Crystal record: AgAuAl (Amm2)

AgAuAl was built from Au2Al (I4/mmm) by replacing 50% of the Au by Ag in an ordered pattern, then rearranging the Ag and Au atoms into a pattern of space group Amm2.

Method
We optimised the atoms and lattice with plane-wave r2SCAN in VASP, keeping the symmetry. For comparison we relaxed it with PBEsol (VASP) and the machine-learned potential PET-OMat-S.

Computing times, on virtual CPUs of a shared Intel Xeon server
Method | k-points | One run
r2SCAN (VASP) | 8×8×4 | not given
r2SCAN (GPAW) | 8×8×4 | 5.4 min on 8 CPUs
PBEsol (VASP) | 8×8×4 | not given
TM (VASP) | 8×8×4 | not given
SCAN (VASP) | 8×8×4 | not given
PET-OMat-S | n/a | under 1 s on 1 CPU
One run is the wall time to compute the 12-atom cell from scratch, at fixed geometry with those k-points, plus any analysis of its bands, orbitals and charges, which differs between methods.

The density of states is a broadened average over interpolated bands, and can be 20% or more from the value at the Fermi level itself. The k-mesh alone can make changes of about 3% in the density of states, so its trend here is hardly resolved.

Structure
data_AgAuAl
_symmetry_space_group_name_H-M 'Amm2'
_symmetry_Int_Tables_number 38
_cell_length_a 9.339
_cell_length_b 4.641
_cell_length_c 9.051
_cell_angle_alpha 90
_cell_angle_beta 90
_cell_angle_gamma 90
loop_
_atom_site_label
_atom_site_fract_x
_atom_site_fract_y
_atom_site_fract_z
Al1 0.245 0 0.508
Al2 0.5 0 0.0083
Al3 0 0 0.0138
Ag1 0.2526 0 0.842
Ag2 0.5 0 0.3518
Au1 0 0 0.3541
Au2 0.2557 0 0.1539
Ag3 0.5 0 0.6654
Au3 0 0 0.6668

Properties
Method | Formation energy (eV/atom) | Volume per atom (Å³) | Density of states within 0.4 eV of E_F (states/eV per atom)
r2SCAN | −0.200 | 16.34 | 0.23
PBEsol | −0.251 | 16.04 | 0.25
PET-OMat-S | −0.222 | 16.79 | n/a

It has no band gap in r2SCAN.

Stability
At 0 K, PET-OMat-S finds it unstable, with imaginary vibration at the zone centre (down to 26i cm⁻¹). In r2SCAN another ordering, of space group Cmcm, lies 25 meV/atom lower.